Computed properties of Mg4Ag3Ga (P4/mmm)

Mg4Ag3Ga was built from Mg4Au3Ga (P4/mmm) by replacing Au by Ag.

Method
r2SCAN: meta-GGA DFT (our DFT code), gave the structure
HSE06: hybrid DFT (our DFT code), relaxed for itself
PBEsol: plane-wave DFT (our DFT code), relaxed for itself
SevenNet-l3i5: machine-learned potential, relaxed for itself

Computing times, on virtual CPUs of a shared AMD EPYC server
Method | k-points | One run
r2SCAN (our DFT code) | 11×11×3 | 41 s on 1 CPU
r2SCAN (VASP) | 11×11×3 | not given
PBEsol (our DFT code) | 11×11×3 | 26 s on 1 CPU
MS-B86bl (VASP) | 11×11×3 | not given
r2SCAN+SOC (our DFT code) | 11×11×3 | 46 s on 2 CPUs
HSE06 (our DFT code) | 9×9×3 | 39 s on 6 CPUs
SevenNet-l3i5 | n/a | under 1 s on 1 CPU
One run is the wall time to compute the 8-atom cell from scratch, at fixed geometry with those k-points, plus any analysis of its bands, orbitals and charges, which differs between methods.

HSE06 tends to make a metal's bands too wide and its moments too large, so a GGA is often nearer to measurement. The density of states is a broadened average over interpolated bands, and can be 20% or more from the value at the Fermi level itself.

Structure
data_Mg4Ag3Ga
_symmetry_space_group_name_H-M 'P4/mmm'
_symmetry_Int_Tables_number 123
_cell_length_a 3.321
_cell_length_b 3.321
_cell_length_c 13.179
_cell_angle_alpha 90
_cell_angle_beta 90
_cell_angle_gamma 90
loop_
_atom_site_label
_atom_site_fract_x
_atom_site_fract_y
_atom_site_fract_z
Mg1 0 0 0.1234
Mg2 0 0 0.3705
Ga1 0.5 0.5 0.5
Ag1 0.5 0.5 0
Ag2 0.5 0.5 0.2474

Properties
Formation energy (eV/atom): r2SCAN gives −0.191, HSE06 gives −0.196, PBEsol gives −0.224, SevenNet-l3i5 gives −0.215
Volume per atom (Å³): r2SCAN gives 18.17, HSE06 gives 18.57, PBEsol gives 17.91, SevenNet-l3i5 gives 18.78
Bulk modulus (GPa): SevenNet-l3i5 gives 57
Density of states at E_F (states/eV per atom): r2SCAN gives 0.26, HSE06 gives 0.27, PBEsol gives 0.27
Highest phonon at Γ (cm⁻¹): PBEsol gives 255, SevenNet-l3i5 gives 211

It has no band gap in r2SCAN. It has none in HSE06 either. The hybrid HSE12+SOC in our DFT code has no result, as its relaxation didn't settle in 14 steps.

Stability
At 0 K, PBEsol finds an imaginary vibration in a supercell of 256 atoms, which may only come from too few k-points, though HSE06 finds no imaginary vibration at the zone centre.